Relaxed structures: SnSiO4

Hydrostatic pressure was applied to SnSiO4. The atoms and the lattice relaxed at each pressure.

SnSiO4 (Pmma), at 1.5 GPa, relaxed in r2SCAN (VASP):
{"group": "Pmma", "cell": {"a": 5.501, "b": 5.68, "c": 8.378}, "sites": [["O", "2b", 0, 0.5, 0], ["O", "2c", 0, 0, 0.5], ["O", "4k", 0.25, 0.2675, 0.7895], ["Si", "2f", 0.25, 0.5, 0.8977], ["Sn", "2e", 0.25, 0, 0.6537]]}

SnSiO4 (Pmma), at 1.5 GPa, relaxed in PBE (VASP):
{"group": "Pmma", "cell": {"a": 5.54, "b": 5.715, "c": 8.452}, "sites": [["O", "2b", 0, 0.5, 0], ["O", "2c", 0, 0, 0.5], ["O", "4k", 0.25, 0.267, 0.79], ["Si", "2f", 0.25, 0.5, 0.8977], ["Sn", "2e", 0.25, 0, 0.6536]]}

SnSiO4 (Pmma), at 3 GPa, relaxed in r2SCAN (VASP):
{"group": "Pmma", "cell": {"a": 5.471, "b": 5.648, "c": 8.369}, "sites": [["O", "2b", 0, 0.5, 0], ["O", "2c", 0, 0, 0.5], ["O", "4k", 0.25, 0.2672, 0.7898], ["Si", "2f", 0.25, 0.5, 0.8977], ["Sn", "2e", 0.25, 0, 0.6537]]}

SnSiO4 (Pmma), at 3 GPa, relaxed in PBE (VASP):
{"group": "Pmma", "cell": {"a": 5.504, "b": 5.68, "c": 8.446}, "sites": [["O", "2b", 0, 0.5, 0], ["O", "2c", 0, 0, 0.5], ["O", "4k", 0.25, 0.2665, 0.7902], ["Si", "2f", 0.25, 0.5, 0.8977], ["Sn", "2e", 0.25, 0, 0.6535]]}

SnSiO4 (Pmma), at 4.5 GPa, relaxed in r2SCAN (VASP):
{"group": "Pmma", "cell": {"a": 5.438, "b": 5.616, "c": 8.368}, "sites": [["O", "2b", 0, 0.5, 0], ["O", "2c", 0, 0, 0.5], ["O", "4k", 0.25, 0.2667, 0.79], ["Si", "2f", 0.25, 0.5, 0.8977], ["Sn", "2e", 0.25, 0, 0.6537]]}

SnSiO4 (Pmma), at 4.5 GPa, relaxed in PBE (VASP):
{"group": "Pmma", "cell": {"a": 5.468, "b": 5.644, "c": 8.446}, "sites": [["O", "2b", 0, 0.5, 0], ["O", "2c", 0, 0, 0.5], ["O", "4k", 0.25, 0.266, 0.7905], ["Si", "2f", 0.25, 0.5, 0.8977], ["Sn", "2e", 0.25, 0, 0.6535]]}

SnSiO4 (Pmma), at 6 GPa, relaxed in r2SCAN (VASP):
{"group": "Pmma", "cell": {"a": 5.405, "b": 5.583, "c": 8.372}, "sites": [["O", "2b", 0, 0.5, 0], ["O", "2c", 0, 0, 0.5], ["O", "4k", 0.25, 0.2662, 0.7903], ["Si", "2f", 0.25, 0.5, 0.8977], ["Sn", "2e", 0.25, 0, 0.6536]]}

SnSiO4 (Pmma), at 6 GPa, relaxed in PBE (VASP):
{"group": "Pmma", "cell": {"a": 5.432, "b": 5.606, "c": 8.452}, "sites": [["O", "2b", 0, 0.5, 0], ["O", "2c", 0, 0, 0.5], ["O", "4k", 0.25, 0.2654, 0.7908], ["Si", "2f", 0.25, 0.5, 0.8977], ["Sn", "2e", 0.25, 0, 0.6534]]}
